Computed properties of Mg3PSb (P3m1)

The starting structure is that of Mg3Sb2 (P-3m1), with half of the Sb replaced by P in one ordered arrangement.

Method
PBEsol: plane-wave DFT (VASP), gave the structure
G0W0@LDA: many-body GW (ABINIT), at the PBEsol geometry
PET-MAD-S 1.6+D3(BJ): machine-learned potential, relaxed for itself

Computing times, on virtual CPUs of a shared server
Method | k-points | One run
PBEsol (VASP) | 7×7×4 | not given
GLLB-SC (GPAW) | 7×7×4 | 41 s on 2 CPUs
PBE0@PBE (GPAW) | 4×4×2 | 58 s on 2 CPUs
G0W0@LDA (ABINIT) | 3×3×2 | not given
PET-MAD-S 1.6+D3(BJ) | n/a | under 1 s on 1 CPU
One run is the wall time to compute the 5-atom cell from scratch, at fixed geometry with those k-points, plus any analysis of its bands, orbitals and charges, which differs between methods.

A machine-learned potential finds that this structure, once disturbed, distorts and gains at least 14 meV per atom. The G0W0@LDA k-mesh misses a band edge, which was reached by a step of 0.53 eV along the PBEsol bands. The formation energy's elemental references include orthorhombic P.

Properties
Band gap (eV): PBEsol gives 0.62, G0W0@LDA gives 1.06
Formation energy (eV/atom): PBEsol gives −0.467, PET-MAD-S 1.6+D3(BJ) gives −0.609
Volume per atom (Å³): PBEsol gives 22.47, PET-MAD-S 1.6+D3(BJ) gives 22.15
Bulk modulus (GPa): PET-MAD-S 1.6+D3(BJ) gives 53

In PBEsol the gap is indirect; the valence edge is mainly P p and Sb p; the conduction edge is mainly Mg s. The hybrid PBE0@PBE in the program GPAW disagrees on the band gap, giving 1.82 eV. GLLB-SC in the program GPAW disagrees on the band gap, giving 1.80 eV.

Stability
At 0 K, PBEsol finds almost no stiffness against one strain.

Structure
data_Mg3PSb
_symmetry_space_group_name_H-M 'P3m1'
_symmetry_Int_Tables_number 156
_cell_length_a 4.353
_cell_length_b 4.353
_cell_length_c 6.846
_cell_angle_alpha 90
_cell_angle_beta 90
_cell_angle_gamma 120
loop_
_atom_site_label
_atom_site_fract_x
_atom_site_fract_y
_atom_site_fract_z
Mg1 0 0 0.986
Mg2 0.3333 0.6667 0.3806
Mg3 0.6667 0.3333 0.6605
P1 0.3333 0.6667 0.7581
Sb1 0.6667 0.3333 0.2147